Relaxed structures: Na2PtSe2

In Na2PtSe2, a fraction x of the Pt atoms was replaced by Ni. Every composition used one cell of 10 atoms with 2 of these sites, and the atoms and the lattice relaxed.

Na2PtSe2 (Cmc21), relaxed in PBEsol (VASP):
{"group": "Cmc2_1", "cell": {"a": 3.701, "b": 10.709, "c": 11.243}, "sites": [["Na", "4a", 0, 0.0634, 0.0005], ["Na", "4a", 0, 0.3305, 0.7694], ["Pt", "4a", 0, 0.3614, 0.1162], ["Se", "4a", 0, 0.0569, 0.7386], ["Se", "4a", 0, 0.2203, 0.4936]]}

Na2PtSe2 (Cmc21), relaxed in LDA (SIESTA):
{"group": "Cmc2_1", "cell": {"a": 3.676, "b": 10.453, "c": 10.993}, "sites": [["Na", "4a", 0, 0.0574, 0.0048], ["Na", "4a", 0, 0.3359, 0.7688], ["Pt", "4a", 0, 0.3554, 0.1148], ["Se", "4a", 0, 0.0614, 0.7435], ["Se", "4a", 0, 0.2283, 0.4862]]}

Na4NiPtSe4 (Cm), relaxed in r2SCAN (GPAW):
{"group": "Cm", "cell": {"a": 10.78, "b": 3.61, "c": 11.281, "beta": 90.05}, "sites": [["Na", "2a", 0.0672, 0, 0.9966], ["Na", "2a", 0.1714, 0.5, 0.2709], ["Na", "2a", 0.32, 0, 0.7759], ["Na", "2a", 0.4396, 0.5, 0.4931], ["Ni", "2a", 0.3659, 0, 0.1179], ["Pt", "2a", 0.1351, 0.5, 0.6157], ["Se", "2a", 0.0463, 0, 0.738], ["Se", "2a", 0.2228, 0, 0.4926], ["Se", "2a", 0.2846, 0.5, 0.0055], ["Se", "2a", 0.447, 0.5, 0.2301]]}

Na4NiPtSe4 (Cm), relaxed in LDA (SIESTA):
{"group": "Cm", "cell": {"a": 10.461, "b": 3.56, "c": 10.971, "beta": 90.33}, "sites": [["Na", "2a", 0.0675, 0, 0.9964], ["Na", "2a", 0.1628, 0.5, 0.733], ["Na", "2a", 0.3247, 0, 0.2273], ["Na", "2a", 0.4425, 0.5, 0.5018], ["Ni", "2a", 0.3619, 0, 0.8816], ["Pt", "2a", 0.1397, 0.5, 0.3863], ["Se", "2a", 0.0507, 0, 0.2557], ["Se", "2a", 0.2269, 0, 0.5177], ["Se", "2a", 0.285, 0.5, 0.9995], ["Se", "2a", 0.4383, 0.5, 0.7643]]}

Na2NiSe2 (Cmc21), relaxed in r2SCAN (GPAW):
{"group": "Cmc2_1", "cell": {"a": 3.518, "b": 10.765, "c": 11.218}, "sites": [["Na", "4a", 0, 0.066, 0.9917], ["Na", "4a", 0, 0.3245, 0.7758], ["Ni", "4a", 0, 0.3672, 0.1171], ["Se", "4a", 0, 0.0499, 0.7305], ["Se", "4a", 0, 0.2151, 0.503]]}

Na2NiSe2 (Cmc21), relaxed in LDA (SIESTA):
{"group": "Cmc2_1", "cell": {"a": 3.46, "b": 10.435, "c": 10.913}, "sites": [["Na", "4a", 0, 0.0671, 0.9972], ["Na", "4a", 0, 0.3284, 0.7712], ["Ni", "4a", 0, 0.3655, 0.1169], ["Se", "4a", 0, 0.0542, 0.7358], ["Se", "4a", 0, 0.2136, 0.4971]]}
